Relaxed structures: Li2NiW2O8

Biaxial strain was applied to Li2NiW2O8 in the (010) plane. Positive strain is tensile. The atoms and the rest of the lattice relaxed, so that the only stress is the imposed one.

Li2NiW2O8 (P-1), spin-polarized, relaxed in PBEsol (Quantum ESPRESSO):
{"group": "P-1", "cell": {"a": 4.884, "b": 5.546, "c": 5.796, "alpha": 108.78, "beta": 91.4, "gamma": 115.39}, "sites": [["Li", "2i", 0.035, 0.0701, 0.7457], ["Ni", "1d", 0.5, 0, 0], ["O", "2i", 0.0391, 0.7271, 0.4601], ["O", "2i", 0.042, 0.7632, 0.9256], ["O", "2i", 0.4538, 0.2773, 0.3292], ["O", "2i", 0.4915, 0.2449, 0.815], ["W", "2i", 0.2595, 0.5309, 0.3319]]}

Li2NiW2O8 (P-1), -0.5% biaxial strain in the (010) plane, spin-polarized, relaxed in PBEsol (Quantum ESPRESSO):
{"group": "P-1", "cell": {"a": 4.86, "b": 5.553, "c": 5.766, "alpha": 108.7, "beta": 91.41, "gamma": 115.19}, "sites": [["Li", "2i", 0.0329, 0.0672, 0.7444], ["Ni", "1d", 0.5, 0, 0], ["O", "2i", 0.038, 0.7265, 0.4597], ["O", "2i", 0.0418, 0.7626, 0.9271], ["O", "2i", 0.4543, 0.2775, 0.3292], ["O", "2i", 0.4896, 0.2446, 0.8156], ["W", "2i", 0.2596, 0.5309, 0.3306]]}

Li2NiW2O8 (P-1), -1% biaxial strain in the (010) plane, spin-polarized, relaxed in PBEsol (Quantum ESPRESSO):
{"group": "P-1", "cell": {"a": 4.835, "b": 5.561, "c": 5.737, "alpha": 108.62, "beta": 91.41, "gamma": 115.0}, "sites": [["Li", "2i", 0.0307, 0.0643, 0.7432], ["Ni", "1d", 0.5, 0, 0], ["O", "2i", 0.037, 0.726, 0.4592], ["O", "2i", 0.0417, 0.7622, 0.9285], ["O", "2i", 0.4547, 0.2776, 0.3292], ["O", "2i", 0.4876, 0.2442, 0.8162], ["W", "2i", 0.2598, 0.5308, 0.3294]]}

Li2NiW2O8 (P-1), -1.5% biaxial strain in the (010) plane, spin-polarized, relaxed in PBEsol (Quantum ESPRESSO):
{"group": "P-1", "cell": {"a": 4.811, "b": 5.57, "c": 5.708, "alpha": 108.53, "beta": 91.41, "gamma": 114.82}, "sites": [["Li", "2i", 0.0285, 0.0614, 0.742], ["Ni", "1d", 0.5, 0, 0], ["O", "2i", 0.0359, 0.7255, 0.4587], ["O", "2i", 0.0417, 0.7617, 0.9299], ["O", "2i", 0.4552, 0.2778, 0.3291], ["O", "2i", 0.4856, 0.2438, 0.8168], ["W", "2i", 0.26, 0.5308, 0.3281]]}

Li2NiW2O8 (P-1), -1.5% biaxial strain in the (010) plane, other dimensions held, spin-polarized, relaxed in PBEsol (Quantum ESPRESSO):
{"group": "P-1", "cell": {"a": 4.811, "b": 5.521, "c": 5.709, "alpha": 108.57, "beta": 91.41, "gamma": 115.1}, "sites": [["Li", "2i", 0.0282, 0.0627, 0.742], ["Ni", "1d", 0.5, 0, 0], ["O", "2i", 0.0367, 0.7277, 0.4597], ["O", "2i", 0.0424, 0.762, 0.9308], ["O", "2i", 0.4537, 0.2755, 0.3285], ["O", "2i", 0.4835, 0.243, 0.8167], ["W", "2i", 0.2603, 0.5313, 0.3289]]}
